Orthorhombic Co6Zn3Sn2Pb from first principles

This crystal was modelled from Co2ZnSn (Fm-3m) by replacing 33.3% of the Sn by Pb in an ordered pattern.

The geometry is from r2SCAN (our DFT code, 500 eV cutoff) under symmetry constraints. Values from the hybrid HSE06 (our DFT code) and PBEsol (our DFT code) follow a separate relaxation.

Computing times, on virtual CPUs of a shared AMD EPYC server
Method | k-points | One run
r2SCAN (our DFT code) | 8×8×8 | 3.3 min on 2 CPUs
PBEsol (our DFT code) | 8×8×8 | 1.7 min on 2 CPUs
TM (VASP) | 8×8×8 | not given
r2SCAN (our DFT code, second run) | 8×8×8 | 1.7 min on 2 CPUs
HSE06 (our DFT code) | 8×8×8 | 3.3 min on 16 CPUs
PBEsol+DMFT (w2dynamics) | 8×8×8 | not given
One run is the wall time to compute the 12-atom cell from scratch, at fixed geometry with those k-points, plus any analysis of its bands, orbitals and charges, which differs between methods. DMFT's k-points and times are for primitive cells, which can have fewer atoms, and one run covers its bands and all the iterations of its loop.

r2SCAN tends to overstate a metal's moments. HSE06 tends to make a metal's bands too wide and its moments too large, so a GGA is often nearer to measurement. The density of states is a broadened average over interpolated bands, and can be 20% or more from the value at the Fermi level itself. The spins were started parallel, and another order may lie lower.

The crystal is orthorhombic (Immm). Its primitive cell in extended XYZ format, in Å:
12
Lattice="0 0 4.237 0 -6.0093 0 6.3632 -3.0047 2.1185" pbc="T T T"
Co 0 -1.455 2.118
Co 2.15 -4.528 4.237
Co 4.213 -7.533 2.118
Co 0 -4.554 2.118
Co 2.15 -1.481 4.237
Co 4.213 -4.486 2.118
Zn 0 0 0
Zn 2.136 -3.005 2.118
Zn 4.227 -6.009 4.237
Pb 0 -3.005 0
Sn 2.126 -6.009 2.118
Sn 4.237 -3.005 4.237

Property | r2SCAN | HSE06 | PBEsol
Formation energy (eV/atom) | 0.198 | n/a | 0.057
Spin moment per atom (μB) | 0.34 | 0.84 | 0.11
Volume per atom (Å³) | 13.50 | n/a | 13.16
Bulk modulus (GPa) | n/a | n/a | 168
Density of states within 0.4 eV of E_F (states/eV per atom) | 0.68 | 0.28 | 0.70

It has no band gap in r2SCAN, and the states at the Fermi level are mainly Co d. It has none in HSE06 either. Dynamical mean-field theory (PBEsol+DMFT in w2dynamics; U = 7.3 eV and J = 0.88 eV on Co d) describes the paramagnet at 600 K. Such results depend on U and J. The paramagnet is a Fermi liquid. It has a mass enhancement of 1.7 and no large unscreened d moment.

At 0 K, r2SCAN finds no imaginary vibration at the zone centre. In r2SCAN it is unstable against its elements.